Relaxed structures: CuBC4N4

Biaxial strain was applied to CuBC4N4 in the (111) plane. Positive strain is tensile. The atoms and the rest of the lattice relaxed, so that the only stress is the imposed one.

CuBC4N4 (P-43m), -2.4% biaxial strain in the (111) plane, relaxed in r2SCAN (our DFT code):
{"group": "R3m", "cell": {"a": 7.433, "c": 9.651}, "sites": [["B", "3a", 0, 0, 0.4919], ["C", "3a", 0, 0, 0.3283], ["C", "9b", 0.1047, 0.5523, 0.2178], ["Cu", "3a", 0, 0, 0.0111], ["N", "3a", 0, 0, 0.2089], ["N", "9b", 0.1952, 0.3904, 0.6022]]}

CuBC4N4 (P-43m), -2.4% biaxial strain in the (111) plane, relaxed in PBEsol (our DFT code):
{"group": "R3m", "cell": {"a": 7.412, "c": 9.619}, "sites": [["B", "3a", 0, 0, 0.4919], ["C", "3a", 0, 0, 0.328], ["C", "9b", 0.1045, 0.5523, 0.218], ["Cu", "3a", 0, 0, 0.0105], ["N", "3a", 0, 0, 0.2074], ["N", "9b", 0.196, 0.3921, 0.6027]]}

CuBC4N4 (P-43m), -2.4% biaxial strain in the (111) plane, relaxed in N12 (VASP):
{"group": "R3m", "cell": {"a": 7.42, "c": 9.605}, "sites": [["B", "3a", 0, 0, 0.4924], ["C", "3a", 0, 0, 0.3295], ["C", "9b", 0.1068, 0.5534, 0.2179], ["Cu", "3a", 0, 0, 0.0095], ["N", "3a", 0, 0, 0.2105], ["N", "9b", 0.1939, 0.3878, 0.6014]]}

CuBC4N4 (P-43m), -2.4% biaxial strain in the (111) plane, relaxed in LDA (GPAW):
{"group": "R3m", "cell": {"a": 7.327, "c": 9.539}, "sites": [["B", "3a", 0, 0, 0.4913], ["C", "3a", 0, 0, 0.3277], ["C", "9b", 0.1044, 0.5522, 0.2176], ["Cu", "3a", 0, 0, 0.011], ["N", "3a", 0, 0, 0.2068], ["N", "9b", 0.1963, 0.3927, 0.6035]]}

CuBC4N4 (P-43m), -2.4% biaxial strain in the (111) plane, relaxed in r2SCAN+D3(BJ) (our DFT code):
{"group": "R3m", "cell": {"a": 7.412, "c": 9.632}, "sites": [["B", "3a", 0, 0, 0.4917], ["C", "3a", 0, 0, 0.3281], ["C", "9b", 0.1045, 0.5522, 0.2177], ["Cu", "3a", 0, 0, 0.0112], ["N", "3a", 0, 0, 0.2086], ["N", "9b", 0.1953, 0.3907, 0.6024]]}

CuBC4N4 (P-43m), -1.2% biaxial strain in the (111) plane, relaxed in r2SCAN (our DFT code):
{"group": "R3m", "cell": {"a": 7.525, "c": 9.493}, "sites": [["B", "3a", 0, 0, 0.4958], ["C", "3a", 0, 0, 0.3292], ["C", "9b", 0.1059, 0.553, 0.2204], ["Cu", "3a", 0, 0, 0.0058], ["N", "3a", 0, 0, 0.2078], ["N", "9b", 0.1954, 0.3908, 0.6]]}

CuBC4N4 (P-43m), -1.2% biaxial strain in the (111) plane, relaxed in PBEsol (our DFT code):
{"group": "R3m", "cell": {"a": 7.503, "c": 9.463}, "sites": [["B", "3a", 0, 0, 0.4958], ["C", "3a", 0, 0, 0.329], ["C", "9b", 0.1057, 0.5529, 0.2206], ["Cu", "3a", 0, 0, 0.0054], ["N", "3a", 0, 0, 0.2064], ["N", "9b", 0.1963, 0.3926, 0.6005]]}

CuBC4N4 (P-43m), -1.2% biaxial strain in the (111) plane, relaxed in N12 (VASP):
{"group": "R3m", "cell": {"a": 7.511, "c": 9.467}, "sites": [["B", "3a", 0, 0, 0.496], ["C", "3a", 0, 0, 0.3307], ["C", "9b", 0.1078, 0.5539, 0.2201], ["Cu", "3a", 0, 0, 0.0056], ["N", "3a", 0, 0, 0.2099], ["N", "9b", 0.1941, 0.3883, 0.5991]]}

CuBC4N4 (P-43m), -1.2% biaxial strain in the (111) plane, relaxed in LDA (GPAW):
{"group": "R3m", "cell": {"a": 7.417, "c": 9.373}, "sites": [["B", "3a", 0, 0, 0.4954], ["C", "3a", 0, 0, 0.3288], ["C", "9b", 0.1056, 0.5528, 0.2203], ["Cu", "3a", 0, 0, 0.0058], ["N", "3a", 0, 0, 0.2057], ["N", "9b", 0.1967, 0.3935, 0.6011]]}

CuBC4N4 (P-43m), -1.2% biaxial strain in the (111) plane, relaxed in r2SCAN+D3(BJ) (our DFT code):
{"group": "R3m", "cell": {"a": 7.503, "c": 9.471}, "sites": [["B", "3a", 0, 0, 0.4957], ["C", "3a", 0, 0, 0.3291], ["C", "9b", 0.1058, 0.5529, 0.2204], ["Cu", "3a", 0, 0, 0.0059], ["N", "3a", 0, 0, 0.2075], ["N", "9b", 0.1956, 0.3912, 0.6002]]}

CuBC4N4 (P-43m), +1.2% biaxial strain in the (111) plane, relaxed in r2SCAN (our DFT code):
{"group": "R3m", "cell": {"a": 7.707, "c": 9.162}, "sites": [["B", "3a", 0, 0, 0.4956], ["C", "3a", 0, 0, 0.6686], ["C", "9b", 0.2206, 0.4413, 0.1072], ["Cu", "3a", 0, 0, 0.006], ["N", "3a", 0, 0, 0.7944], ["N", "9b", 0.0576, 0.5288, 0.7379]]}

CuBC4N4 (P-43m), +1.2% biaxial strain in the (111) plane, relaxed in PBEsol (our DFT code):
{"group": "R3m", "cell": {"a": 7.685, "c": 9.137}, "sites": [["B", "3a", 0, 0, 0.4956], ["C", "3a", 0, 0, 0.6688], ["C", "9b", 0.2205, 0.4409, 0.1072], ["Cu", "3a", 0, 0, 0.0058], ["N", "3a", 0, 0, 0.7957], ["N", "9b", 0.0595, 0.5298, 0.7375]]}

CuBC4N4 (P-43m), +1.2% biaxial strain in the (111) plane, relaxed in N12 (VASP):
{"group": "R3m", "cell": {"a": 7.693, "c": 9.179}, "sites": [["B", "3a", 0, 0, 0.4964], ["C", "3a", 0, 0, 0.6674], ["C", "9b", 0.2216, 0.4431, 0.1083], ["Cu", "3a", 0, 0, 0.0044], ["N", "3a", 0, 0, 0.792], ["N", "9b", 0.0544, 0.5272, 0.7383]]}

CuBC4N4 (P-43m), +1.2% biaxial strain in the (111) plane, relaxed in LDA (GPAW):
{"group": "R3m", "cell": {"a": 7.597, "c": 9.007}, "sites": [["B", "3a", 0, 0, 0.4949], ["C", "3a", 0, 0, 0.6687], ["C", "9b", 0.2204, 0.4409, 0.1067], ["Cu", "3a", 0, 0, 0.0064], ["N", "3a", 0, 0, 0.7968], ["N", "9b", 0.061, 0.5305, 0.7377]]}

CuBC4N4 (P-43m), +1.2% biaxial strain in the (111) plane, relaxed in r2SCAN+D3(BJ) (our DFT code):
{"group": "R3m", "cell": {"a": 7.686, "c": 9.127}, "sites": [["B", "3a", 0, 0, 0.4954], ["C", "3a", 0, 0, 0.6687], ["C", "9b", 0.2206, 0.4412, 0.107], ["Cu", "3a", 0, 0, 0.0064], ["N", "3a", 0, 0, 0.7949], ["N", "9b", 0.0582, 0.5291, 0.738]]}

CuBC4N4 (P-43m), +2.4% biaxial strain in the (111) plane, relaxed in r2SCAN (our DFT code):
{"group": "R3m", "cell": {"a": 7.799, "c": 8.998}, "sites": [["B", "3a", 0, 0, 0.4911], ["C", "3a", 0, 0, 0.6675], ["C", "9b", 0.2211, 0.4421, 0.1042], ["Cu", "3a", 0, 0, 0.0123], ["N", "3a", 0, 0, 0.7956], ["N", "9b", 0.0572, 0.5286, 0.7403]]}

CuBC4N4 (P-43m), +2.4% biaxial strain in the (111) plane, relaxed in PBEsol (our DFT code):
{"group": "R3m", "cell": {"a": 7.776, "c": 8.971}, "sites": [["B", "3a", 0, 0, 0.491], ["C", "3a", 0, 0, 0.6676], ["C", "9b", 0.2208, 0.4416, 0.1042], ["Cu", "3a", 0, 0, 0.0117], ["N", "3a", 0, 0, 0.7969], ["N", "9b", 0.0592, 0.5296, 0.74]]}

CuBC4N4 (P-43m), +2.4% biaxial strain in the (111) plane, relaxed in N12 (VASP):
{"group": "R3m", "cell": {"a": 7.785, "c": 9.023}, "sites": [["B", "3a", 0, 0, 0.4923], ["C", "3a", 0, 0, 0.6665], ["C", "9b", 0.2221, 0.4441, 0.1055], ["Cu", "3a", 0, 0, 0.011], ["N", "3a", 0, 0, 0.7933], ["N", "9b", 0.0536, 0.5268, 0.7401]]}

CuBC4N4 (P-43m), +2.4% biaxial strain in the (111) plane, relaxed in LDA (GPAW):
{"group": "R3m", "cell": {"a": 7.687, "c": 8.812}, "sites": [["B", "3a", 0, 0, 0.4895], ["C", "3a", 0, 0, 0.6673], ["C", "9b", 0.2208, 0.4416, 0.1032], ["Cu", "3a", 0, 0, 0.0133], ["N", "3a", 0, 0, 0.7982], ["N", "9b", 0.061, 0.5305, 0.7407]]}

CuBC4N4 (P-43m), +2.4% biaxial strain in the (111) plane, relaxed in r2SCAN+D3(BJ) (our DFT code):
{"group": "R3m", "cell": {"a": 7.777, "c": 8.955}, "sites": [["B", "3a", 0, 0, 0.4906], ["C", "3a", 0, 0, 0.6675], ["C", "9b", 0.221, 0.442, 0.1038], ["Cu", "3a", 0, 0, 0.0128], ["N", "3a", 0, 0, 0.7961], ["N", "9b", 0.0579, 0.5289, 0.7405]]}

CuBC4N4 (P-43m), +2.4% biaxial strain in the (111) plane, other dimensions held, relaxed in r2SCAN (our DFT code):
{"group": "R3m", "cell": {"a": 7.799, "c": 9.328}, "sites": [["B", "3a", 0, 0, 0.4968], ["C", "3a", 0, 0, 0.6684], ["C", "9b", 0.2209, 0.4419, 0.1082], ["Cu", "3a", 0, 0, 0.0045], ["N", "3a", 0, 0, 0.7923], ["N", "9b", 0.0548, 0.5274, 0.7379]]}

CuBC4N4 (P-43m), +2.4% biaxial strain in the (111) plane, other dimensions held, relaxed in PBEsol (our DFT code):
{"group": "R3m", "cell": {"a": 7.776, "c": 9.301}, "sites": [["B", "3a", 0, 0, 0.4968], ["C", "3a", 0, 0, 0.6687], ["C", "9b", 0.2207, 0.4413, 0.1081], ["Cu", "3a", 0, 0, 0.0042], ["N", "3a", 0, 0, 0.7937], ["N", "9b", 0.0569, 0.5285, 0.7374]]}

CuBC4N4 (P-43m), +2.4% biaxial strain in the (111) plane, other dimensions held, relaxed in N12 (VASP):
{"group": "R3m", "cell": {"a": 7.785, "c": 9.311}, "sites": [["B", "3a", 0, 0, 0.4971], ["C", "3a", 0, 0, 0.667], ["C", "9b", 0.222, 0.444, 0.1089], ["Cu", "3a", 0, 0, 0.0038], ["N", "3a", 0, 0, 0.7901], ["N", "9b", 0.0516, 0.5258, 0.7384]]}

CuBC4N4 (P-43m), +2.4% biaxial strain in the (111) plane, other dimensions held, relaxed in LDA (GPAW):
{"group": "R3m", "cell": {"a": 7.687, "c": 9.194}, "sites": [["B", "3a", 0, 0, 0.4966], ["C", "3a", 0, 0, 0.6689], ["C", "9b", 0.2205, 0.441, 0.1079], ["Cu", "3a", 0, 0, 0.0044], ["N", "3a", 0, 0, 0.7948], ["N", "9b", 0.0585, 0.5293, 0.7372]]}

CuBC4N4 (P-43m), +2.4% biaxial strain in the (111) plane, other dimensions held, relaxed in r2SCAN+D3(BJ) (our DFT code):
{"group": "R3m", "cell": {"a": 7.777, "c": 9.301}, "sites": [["B", "3a", 0, 0, 0.4967], ["C", "3a", 0, 0, 0.6685], ["C", "9b", 0.2208, 0.4417, 0.1081], ["Cu", "3a", 0, 0, 0.0046], ["N", "3a", 0, 0, 0.7927], ["N", "9b", 0.0554, 0.5277, 0.7378]]}
